Computed properties of In3Ga2B2Bi7 (R3m)

This crystal was modelled from In3Ga2Al2Sb7 (R3m; itself made from InSb by substitution) by replacing Sb by P, then replacing Al by B, then replacing P by Bi.

Method
The DFT code relaxed the cell in r2SCAN, with the DFT code's soft PAW datasets, plane waves to 500 eV, Gaussian smearing of 0.1 eV. A copy was also relaxed with PBEsol and the machine-learned potential PET-OMAD-S.

Computing times, on virtual CPUs of a shared AMD EPYC server
Method | k-points | One run
r2SCAN | 8×8×8 | 2.6 min on 2 CPUs
PBEsol | 8×8×8 | 2 min on 2 CPUs
r2SCAN+SOC | 8×8×8 | 2.1 min on 12 CPUs
HSE06 | 5×5×5 | 59 s on 12 CPUs
PET-OMAD-S | n/a | under 1 s on 1 CPU
One run is the wall time to compute the 14-atom cell from scratch, at fixed geometry with those k-points, plus any analysis of its bands, orbitals and charges, which differs between methods.

The density of states is a broadened average over interpolated bands, and can be 20% or more from the value at the Fermi level itself.

Structure
data_In3Ga2B2Bi7
_symmetry_space_group_name_H-M 'R3m'
_symmetry_Int_Tables_number 160
_cell_length_a 4.427
_cell_length_b 4.427
_cell_length_c 78.094
_cell_angle_alpha 90
_cell_angle_beta 90
_cell_angle_gamma 120
loop_
_atom_site_label
_atom_site_fract_x
_atom_site_fract_y
_atom_site_fract_z
B1 0 0 0.859
B2 0 0 0.285
Ga1 0 0 0.7143
Ga2 0 0 0.4284
In1 0 0 0.9982
In2 0 0 0.1462
In3 0 0 0.5725
Bi1 0 0 0.0354
Bi2 0 0 0.7495
Bi3 0 0 0.4634
Bi4 0 0 0.1836
Bi5 0 0 0.8893
Bi6 0 0 0.6098
Bi7 0 0 0.3154

Stability
At 0 K, r2SCAN finds no imaginary vibration at the zone centre, though PET-OMAD-S finds a vibration that is very soft or unstable. In r2SCAN it is unstable against its elements.

Properties
Property | r2SCAN | PBEsol | PET-OMAD-S
Formation energy (eV/atom) | 0.337 | 0.415 | 0.405
Volume per atom (Å³) | 31.55 | 30.92 | 30.64
Bulk modulus (GPa) | n/a | n/a | 42
Density of states within 0.4 eV of E_F (states/eV per atom) | 0.19 | 0.23 | n/a

It has no band gap in r2SCAN.